Relaxed structures: TiMoN2

One point defect at a time was put into TiMoN2: Ti vacancy; Ti-on-Mo antisite; B interstitial. The perfect cell has 36 atoms. Its lattice was held, and the atoms relaxed.

A neutral Ti vacancy in TiMoN2 (P-3m1), 36-atom cell, relaxed in r2SCAN (VASP):
{"group": "R-3m", "cell": {"a": 8.588, "c": 16.629}, "sites": [["Mo", "3a", 0, 0, 0], ["Mo", "6c", 0, 0, 0.343], ["Mo", "18f", 0, 0.3309, 0], ["N", "18h", 0.1008, 0.5504, 0.0829], ["N", "18h", 0.1086, 0.5543, 0.4204], ["N", "18h", 0.1104, 0.2207, 0.0896], ["Ti", "6c", 0, 0, 0.1702], ["Ti", "18g", 0, 0.3287, 0.5]]}

A neutral Ti vacancy in TiMoN2 (P-3m1), 36-atom cell, relaxed in PBEsol (Quantum ESPRESSO):
{"group": "R-3m", "cell": {"a": 8.491, "c": 16.58}, "sites": [["Mo", "3a", 0, 0, 0], ["Mo", "6c", 0, 0, 0.3414], ["Mo", "18f", 0, 0.3326, 0], ["N", "18h", 0.1015, 0.5507, 0.0827], ["N", "18h", 0.1088, 0.5544, 0.419], ["N", "18h", 0.1102, 0.2205, 0.0878], ["Ti", "6c", 0, 0, 0.1694], ["Ti", "18g", 0, 0.3303, 0.5]]}

A neutral Ti-on-Mo antisite in TiMoN2 (P-3m1), 36-atom cell, relaxed in r2SCAN (VASP):
{"group": "R-3m", "cell": {"a": 8.588, "c": 16.629}, "sites": [["Mo", "6c", 0, 0, 0.3323], ["Mo", "18f", 0, 0.3395, 0], ["N", "18h", 0.1104, 0.2208, 0.421], ["N", "18h", 0.1106, 0.5553, 0.7508], ["N", "18h", 0.1108, 0.2215, 0.7547], ["Ti", "3a", 0, 0, 0], ["Ti", "3b", 0, 0, 0.5], ["Ti", "6c", 0, 0, 0.1641], ["Ti", "18g", 0, 0.3342, 0.5]]}

A neutral Ti-on-Mo antisite in TiMoN2 (P-3m1), 36-atom cell, relaxed in PBEsol (Quantum ESPRESSO):
{"group": "R-3m", "cell": {"a": 8.491, "c": 16.58}, "sites": [["Mo", "6c", 0, 0, 0.3326], ["Mo", "18f", 0, 0.3367, 0], ["N", "18h", 0.1105, 0.5552, 0.7507], ["N", "18h", 0.1105, 0.2211, 0.4195], ["N", "18h", 0.1109, 0.2218, 0.7534], ["Ti", "3a", 0, 0, 0], ["Ti", "3b", 0, 0, 0.5], ["Ti", "6c", 0, 0, 0.1648], ["Ti", "18g", 0, 0.3337, 0.5]]}

A neutral B interstitial in TiMoN2 (P-3m1), 36-atom cell, relaxed in r2SCAN (VASP):
{"group": "R3m", "cell": {"a": 8.588, "c": 16.629}, "sites": [["B", "3a", 0, 0, 0.0328], ["Mo", "9b", 0.2158, 0.4315, 0.7831], ["Mo", "9b", 0.2206, 0.1103, 0.4469], ["Mo", "9b", 0.2219, 0.4438, 0.4445], ["N", "3a", 0, 0, 0.2025], ["N", "3a", 0, 0, 0.531], ["N", "3a", 0, 0, 0.8634], ["N", "9b", 0.1056, 0.2113, 0.0236], ["N", "9b", 0.1108, 0.2217, 0.6911], ["N", "9b", 0.1111, 0.5555, 0.0246], ["N", "18c", 0.0011, 0.3344, 0.1991], ["Ti", "9b", 0.2199, 0.4398, 0.608], ["Ti", "9b", 0.2215, 0.1107, 0.2801], ["Ti", "9b", 0.222, 0.4439, 0.2792]]}
